Trigonal Y3PdIn2 from first principles

Y3PdIn2 was derived from Y3PdZn2 (P-3m1) by replacing Zn by In.

r2SCAN: meta-GGA DFT (our DFT code), gave the structure
HSE06: hybrid DFT (our DFT code), relaxed for itself
PBEsol: plane-wave DFT (our DFT code), relaxed for itself
PET-OMAD-S: machine-learned potential, relaxed for itself

Computing times, on virtual CPUs of a shared AMD EPYC server
Method | k-points | One run
r2SCAN (our DFT code) | 8×8×6 | 47 s on 1 CPU
PBEsol (our DFT code) | 8×8×6 | 24 s on 1 CPU
r2SCAN+SOC (our DFT code) | 8×8×6 | 70 s on 1 CPU
OFR2 (VASP) | 8×8×6 | not given
HSE06 (our DFT code) | 7×7×5 | 35 s on 4 CPUs
HSE12s (our DFT code) | 7×7×5 | 38 s on 4 CPUs
PET-OMAD-S | n/a | under 1 s on 1 CPU
PBEsol+DMFT (w2dynamics) | 8×8×6 | not given
One run is the wall time to compute the 6-atom cell from scratch, at fixed geometry with those k-points, plus any analysis of its bands, orbitals and charges, which differs between methods. DMFT's k-points and times are for primitive cells, which can have fewer atoms, and one run covers its bands and all the iterations of its loop.

A machine-learned potential finds that this structure, once disturbed, distorts and gains at least 7 meV per atom. HSE06 tends to make a metal's bands too wide and its moments too large, so a GGA is often nearer to measurement. The density of states is a broadened average over interpolated bands, and can be 20% or more from the value at the Fermi level itself.

data_Y3PdIn2
_symmetry_space_group_name_H-M 'P-3m1'
_symmetry_Int_Tables_number 164
_cell_length_a 5.185
_cell_length_b 5.185
_cell_length_c 6.44
_cell_angle_alpha 90
_cell_angle_beta 90
_cell_angle_gamma 120
loop_
_atom_site_label
_atom_site_fract_x
_atom_site_fract_y
_atom_site_fract_z
In1 0.6667 0.3333 0.1674
Y1 0 0 0
Y2 0.3333 0.6667 0.3476
Pd1 0 0 0.5

Property | Method and value
Formation energy (eV/atom) | r2SCAN gives −0.671, HSE06 gives −0.707, PBEsol gives −0.598, PET-OMAD-S gives −0.603
Volume per atom (Å³) | r2SCAN gives 24.99, HSE06 gives 25.07, PBEsol gives 24.11, PET-OMAD-S gives 24.03
Bulk modulus (GPa) | HSE06 gives 70, PBEsol gives 74, PET-OMAD-S gives 69
Density of states at E_F (states/eV per atom) | r2SCAN gives 0.63, HSE06 gives 0.50, PBEsol gives 0.81
Shear modulus (GPa) | PBEsol gives 18, PET-OMAD-S gives 12
Debye temperature from elasticity (K) | PBEsol gives 189, PET-OMAD-S gives 153

It has no band gap in r2SCAN, and the states at the Fermi level are mainly Y d and In p. It has none in HSE06 or HSE12s either. Dynamical mean-field theory (PBEsol+DMFT in w2dynamics; U = 5.1 eV and J = 0.7 eV on Pd d) describes the paramagnet at 600 K. Such results depend on U and J. The paramagnet is a Fermi liquid. It has a mass enhancement of 1.0 and no large unscreened d moment.

At 0 K, r2SCAN finds it unstable, with imaginary vibration at the zone centre (down to 49i cm⁻¹).